Relaxed structures: ZrMoGe

Films of ZrMoGe with (001) faces were cut to different thicknesses. Each has the bulk's composition, and bare surfaces. The in-plane lattice was held at the bulk's, and all atoms relaxed.

The (001) surface of ZrMoGe (Pnma), 4.1 Å film, relaxed in r2SCAN:
6
Lattice="7.0345 0 0 0 3.5703 0 0 0 15.7712" pbc="T T F"
Ge 5.27 2.678 6.59
Zr 0.406 0.893 6.672
Mo 2.604 2.678 7.5
Mo 4.431 0.893 8.272
Zr 6.629 2.678 9.1
Ge 1.765 0.893 9.181

The (001) surface of ZrMoGe (Pnma), 4.1 Å film, relaxed in PBEsol:
6
Lattice="6.9923 0 0 0 3.5324 0 0 0 15.7712" pbc="T T F"
Ge 5.22 2.649 6.575
Zr 0.411 0.883 6.702
Mo 2.589 2.649 7.491
Mo 4.404 0.883 8.281
Zr 6.581 2.649 9.069
Ge 1.773 0.883 9.196

The (001) surface of ZrMoGe (Pnma), 8.3 Å film, relaxed in r2SCAN:
12
Lattice="7.0345 0 0 0 3.5703 0 0 0 19.9142" pbc="T T F"
Zr 0.405 0.893 6.649
Ge 5.273 2.678 6.651
Mo 2.597 2.678 7.437
Mo 4.397 0.893 8.321
Ge 1.743 0.893 9.075
Zr 6.688 2.678 9.284
Zr 3.17 2.678 10.63
Ge 5.26 0.893 10.839
Mo 0.88 0.893 11.594
Mo 6.115 2.678 12.477
Zr 3.922 0.893 13.265
Ge 1.756 2.678 13.264

The (001) surface of ZrMoGe (Pnma), 8.3 Å film, relaxed in PBEsol:
12
Lattice="6.9923 0 0 0 3.5324 0 0 0 19.9142" pbc="T T F"
Zr 0.414 0.883 6.686
Ge 5.247 2.649 6.652
Mo 2.579 2.649 7.45
Mo 4.353 0.883 8.327
Ge 1.731 0.883 9.097
Zr 6.652 2.649 9.279
Zr 3.156 2.649 10.636
Ge 5.227 0.883 10.818
Mo 0.857 0.883 11.587
Mo 6.076 2.649 12.464
Zr 3.91 0.883 13.228
Ge 1.751 2.649 13.262

The (001) surface of ZrMoGe (Pnma), 12.4 Å film, relaxed in r2SCAN:
18
Lattice="7.0345 0 0 0 3.5703 0 0 0 24.0573" pbc="T T F"
Zr 0.427 0.893 6.621
Ge 5.289 2.678 6.632
Mo 2.635 2.678 7.425
Mo 4.421 0.893 8.32
Ge 1.764 0.893 9.041
Zr 6.711 2.678 9.241
Zr 3.178 2.678 10.619
Ge 5.289 0.893 10.853
Mo 0.9 0.893 11.541
Mo 6.134 2.678 12.516
Ge 1.745 2.678 13.204
Zr 3.857 0.893 13.438
Zr 0.324 0.893 14.816
Ge 5.27 2.678 15.017
Mo 2.614 2.678 15.737
Mo 4.4 0.893 16.632
Ge 1.746 0.893 17.425
Zr 6.608 2.678 17.436

The (001) surface of ZrMoGe (Pnma), 12.4 Å film, relaxed in PBEsol:
18
Lattice="6.9923 0 0 0 3.5324 0 0 0 24.0573" pbc="T T F"
Ge 5.268 2.649 6.647
Zr 0.439 0.883 6.668
Mo 2.627 2.649 7.452
Mo 4.39 0.883 8.342
Ge 1.76 0.883 9.071
Zr 6.677 2.649 9.259
Zr 3.166 2.649 10.639
Ge 5.258 0.883 10.855
Mo 0.89 0.883 11.54
Mo 6.102 2.649 12.518
Ge 1.734 2.649 13.202
Zr 3.826 0.883 13.419
Zr 0.316 0.883 14.799
Ge 5.233 2.649 14.986
Mo 2.602 2.649 15.715
Mo 4.366 0.883 16.606
Ge 1.724 0.883 17.41
Zr 6.553 2.649 17.389

The (001) surface of ZrMoGe (Pnma), 16.6 Å film, relaxed in r2SCAN:
24
Lattice="7.0345 0 0 0 3.5703 0 0 0 28.2003" pbc="T T F"
Zr 0.409 0.893 6.606
Ge 5.273 2.678 6.617
Mo 2.618 2.678 7.411
Mo 4.406 0.893 8.306
Ge 1.75 0.893 9.028
Zr 6.693 2.678 9.228
Zr 3.172 2.678 10.6
Ge 5.279 0.893 10.839
Mo 0.883 0.893 11.529
Mo 6.128 2.678 12.51
Ge 1.746 2.678 13.171
Zr 3.85 0.893 13.406
Zr 0.333 0.893 14.794
Ge 5.263 2.678 15.029
Mo 2.611 2.678 15.691
Mo 4.401 0.893 16.671
Ge 1.761 0.893 17.361
Zr 6.689 2.678 17.6
Zr 3.176 2.678 18.972
Ge 5.268 0.893 19.172
Mo 0.889 0.893 19.894
Mo 6.135 2.678 20.79
Zr 3.926 0.893 21.595
Ge 1.755 2.678 21.583

The (001) surface of ZrMoGe (Pnma), 16.6 Å film, relaxed in PBEsol:
24
Lattice="6.9923 0 0 0 3.5324 0 0 0 28.2003" pbc="T T F"
Ge 5.248 2.649 6.648
Zr 0.419 0.883 6.664
Mo 2.604 2.649 7.451
Mo 4.372 0.883 8.343
Ge 1.74 0.883 9.071
Zr 6.654 2.649 9.258
Zr 3.156 2.649 10.63
Ge 5.244 0.883 10.857
Mo 0.871 0.883 11.542
Mo 6.091 2.649 12.525
Ge 1.733 2.649 13.18
Zr 3.822 0.883 13.408
Zr 0.326 0.883 14.792
Ge 5.229 2.649 15.02
Mo 2.595 2.649 15.675
Mo 4.367 0.883 16.659
Ge 1.748 0.883 17.344
Zr 6.652 2.649 17.57
Zr 3.158 2.649 18.942
Ge 5.236 0.883 19.129
Mo 0.876 0.883 19.857
Mo 6.1 2.649 20.749
Zr 3.915 0.883 21.536
Ge 1.752 2.649 21.552
